Relaxed structures: BaCaZnIn

In BaCaZnIn, every In atom was replaced by Mg, Cd or Sn. Each began in the structure of BaCaZnIn, and the atoms and the lattice relaxed within its symmetry.

BaCaZnIn (F-43m), relaxed in vdW-DF-cx (VASP):
{"group": "F-43m", "cell": {"a": 7.869}, "sites": [["Ba", "4a", 0, 0, 0], ["Ca", "4b", 0, 0, 0.5], ["In", "4d", 0.25, 0.25, 0.75], ["Zn", "4c", 0.25, 0.25, 0.25]]}

BaCaZnIn (F-43m), relaxed in r2SCAN+rVV10 (VASP):
{"group": "F-43m", "cell": {"a": 7.937}, "sites": [["Ba", "4a", 0, 0, 0], ["Ca", "4b", 0, 0, 0.5], ["In", "4d", 0.25, 0.25, 0.75], ["Zn", "4c", 0.25, 0.25, 0.25]]}

BaCaZnIn (F-43m), relaxed in optB88-vdW (CP2K):
{"group": "F-43m", "cell": {"a": 7.988}, "sites": [["Ba", "4a", 0, 0, 0], ["Ca", "4b", 0, 0, 0.5], ["In", "4d", 0.25, 0.25, 0.75], ["Zn", "4c", 0.25, 0.25, 0.25]]}

BaCaZnMg (F-43m), relaxed in vdW-DF-cx (VASP):
{"group": "F-43m", "cell": {"a": 7.947}, "sites": [["Ba", "4a", 0, 0, 0], ["Ca", "4b", 0, 0, 0.5], ["Mg", "4d", 0.25, 0.25, 0.75], ["Zn", "4c", 0.25, 0.25, 0.25]]}

BaCaZnMg (F-43m), relaxed in r2SCAN+rVV10 (VASP):
{"group": "F-43m", "cell": {"a": 8.013}, "sites": [["Ba", "4a", 0, 0, 0], ["Ca", "4b", 0, 0, 0.5], ["Mg", "4d", 0.25, 0.25, 0.75], ["Zn", "4c", 0.25, 0.25, 0.25]]}

BaCaZnMg (F-43m), relaxed in optB88-vdW (CP2K):
{"group": "F-43m", "cell": {"a": 8.038}, "sites": [["Ba", "4a", 0, 0, 0], ["Ca", "4b", 0, 0, 0.5], ["Mg", "4d", 0.25, 0.25, 0.75], ["Zn", "4c", 0.25, 0.25, 0.25]]}

BaCaZnCd (F-43m), relaxed in PBEsol (our DFT code):
{"group": "F-43m", "cell": {"a": 7.81}, "sites": [["Ba", "4a", 0, 0, 0], ["Ca", "4b", 0, 0, 0.5], ["Cd", "4d", 0.25, 0.25, 0.75], ["Zn", "4c", 0.25, 0.25, 0.25]]}

BaCaZnCd (F-43m), relaxed in vdW-DF-cx (VASP):
{"group": "F-43m", "cell": {"a": 7.829}, "sites": [["Ba", "4a", 0, 0, 0], ["Ca", "4b", 0, 0, 0.5], ["Cd", "4d", 0.25, 0.25, 0.75], ["Zn", "4c", 0.25, 0.25, 0.25]]}

BaCaZnCd (F-43m), relaxed in r2SCAN+rVV10 (VASP):
{"group": "F-43m", "cell": {"a": 7.895}, "sites": [["Ba", "4a", 0, 0, 0], ["Ca", "4b", 0, 0, 0.5], ["Cd", "4d", 0.25, 0.25, 0.75], ["Zn", "4c", 0.25, 0.25, 0.25]]}

BaCaZnCd (F-43m), relaxed in optB88-vdW (CP2K):
{"group": "F-43m", "cell": {"a": 7.952}, "sites": [["Ba", "4a", 0, 0, 0], ["Ca", "4b", 0, 0, 0.5], ["Cd", "4d", 0.25, 0.25, 0.75], ["Zn", "4c", 0.25, 0.25, 0.25]]}

BaCaZnSn (F-43m), relaxed in PBEsol (our DFT code):
{"group": "F-43m", "cell": {"a": 7.85}, "sites": [["Ba", "4a", 0, 0, 0], ["Ca", "4b", 0, 0, 0.5], ["Sn", "4d", 0.25, 0.25, 0.75], ["Zn", "4c", 0.25, 0.25, 0.25]]}

BaCaZnSn (F-43m), relaxed in vdW-DF-cx (VASP):
{"group": "F-43m", "cell": {"a": 7.871}, "sites": [["Ba", "4a", 0, 0, 0], ["Ca", "4b", 0, 0, 0.5], ["Sn", "4d", 0.25, 0.25, 0.75], ["Zn", "4c", 0.25, 0.25, 0.25]]}

BaCaZnSn (F-43m), relaxed in r2SCAN+rVV10 (VASP):
{"group": "F-43m", "cell": {"a": 7.94}, "sites": [["Ba", "4a", 0, 0, 0], ["Ca", "4b", 0, 0, 0.5], ["Sn", "4d", 0.25, 0.25, 0.75], ["Zn", "4c", 0.25, 0.25, 0.25]]}

BaCaZnSn (F-43m), relaxed in optB88-vdW (CP2K):
{"group": "F-43m", "cell": {"a": 8.014}, "sites": [["Ba", "4a", 0, 0, 0], ["Ca", "4b", 0, 0, 0.5], ["Sn", "4d", 0.25, 0.25, 0.75], ["Zn", "4c", 0.25, 0.25, 0.25]]}

BaCaZnCd (F-43m), held on the lattice of BaCaZnIn, relaxed in r2SCAN (our DFT code):
{"group": "F-43m", "cell": {"a": 7.985}, "sites": [["Ba", "4a", 0, 0, 0], ["Ca", "4b", 0, 0, 0.5], ["Cd", "4d", 0.25, 0.25, 0.75], ["Zn", "4c", 0.25, 0.25, 0.25]]}

BaCaZnCd (F-43m), held on the lattice of BaCaZnIn, relaxed in PBEsol (our DFT code):
{"group": "F-43m", "cell": {"a": 7.85}, "sites": [["Ba", "4a", 0, 0, 0], ["Ca", "4b", 0, 0, 0.5], ["Cd", "4d", 0.25, 0.25, 0.75], ["Zn", "4c", 0.25, 0.25, 0.25]]}

BaCaZnCd (F-43m), held on the lattice of BaCaZnIn, relaxed in vdW-DF-cx (VASP):
{"group": "F-43m", "cell": {"a": 7.869}, "sites": [["Ba", "4a", 0, 0, 0], ["Ca", "4b", 0, 0, 0.5], ["Cd", "4d", 0.25, 0.25, 0.75], ["Zn", "4c", 0.25, 0.25, 0.25]]}

BaCaZnCd (F-43m), held on the lattice of BaCaZnIn, relaxed in r2SCAN+rVV10 (VASP):
{"group": "F-43m", "cell": {"a": 7.937}, "sites": [["Ba", "4a", 0, 0, 0], ["Ca", "4b", 0, 0, 0.5], ["Cd", "4d", 0.25, 0.25, 0.75], ["Zn", "4c", 0.25, 0.25, 0.25]]}

BaCaZnCd (F-43m), held on the lattice of BaCaZnIn, relaxed in optB88-vdW (CP2K):
{"group": "F-43m", "cell": {"a": 7.988}, "sites": [["Ba", "4a", 0, 0, 0], ["Ca", "4b", 0, 0, 0.5], ["Cd", "4d", 0.25, 0.25, 0.75], ["Zn", "4c", 0.25, 0.25, 0.25]]}
